Relaxed structures: NbP

One point defect at a time was put into NbP: Nb vacancy; Nb interstitial. The perfect cell has 36 atoms. Its lattice was held, and the atoms relaxed.

A neutral Nb vacancy in NbP (I41md), 36-atom cell, relaxed in r2SCAN:
{"group": "Imm2", "cell": {"a": 10.017, "b": 10.017, "c": 11.461}, "sites": [["Nb", "2a", 0, 0, 0.9159], ["Nb", "4c", 0.167, 0, 0.6673], ["Nb", "4c", 0.1719, 0.5, 0.4137], ["Nb", "4d", 0, 0.166, 0.1677], ["Nb", "4d", 0, 0.3364, 0.9165], ["Nb", "8e", 0.1666, 0.3336, 0.6666], ["Nb", "8e", 0.1676, 0.1656, 0.416], ["P", "2a", 0, 0, 0.5009], ["P", "2b", 0, 0.5, 0.749], ["P", "4c", 0.167, 0, 0.2504], ["P", "4c", 0.1692, 0.5, 0.0037], ["P", "4d", 0, 0.1674, 0.7502], ["P", "4d", 0, 0.3361, 0.4976], ["P", "8e", 0.1648, 0.1685, 0.9996], ["P", "8e", 0.1655, 0.3314, 0.248]]}

A neutral Nb interstitial in NbP (I41md), 36-atom cell, relaxed in r2SCAN:
{"group": "Imm2", "cell": {"a": 10.017, "b": 10.017, "c": 11.461}, "sites": [["Nb", "2a", 0, 0, 0.8358], ["Nb", "2b", 0, 0.5, 0.5875], ["Nb", "2b", 0, 0.5, 0.9825], ["Nb", "4c", 0.1654, 0, 0.083], ["Nb", "4c", 0.1698, 0.5, 0.3397], ["Nb", "4d", 0, 0.1662, 0.5839], ["Nb", "4d", 0, 0.3216, 0.8259], ["Nb", "8e", 0.1595, 0.1767, 0.3297], ["Nb", "8e", 0.1727, 0.3319, 0.0864], ["P", "2a", 0, 0, 0.4131], ["P", "2b", 0, 0.5, 0.1889], ["P", "4c", 0.1643, 0, 0.6697], ["P", "4c", 0.2126, 0.5, 0.9069], ["P", "4d", 0, 0.1675, 0.1618], ["P", "4d", 0, 0.3369, 0.4219], ["P", "8e", 0.1674, 0.1661, 0.9172], ["P", "8e", 0.168, 0.3347, 0.6651]]}
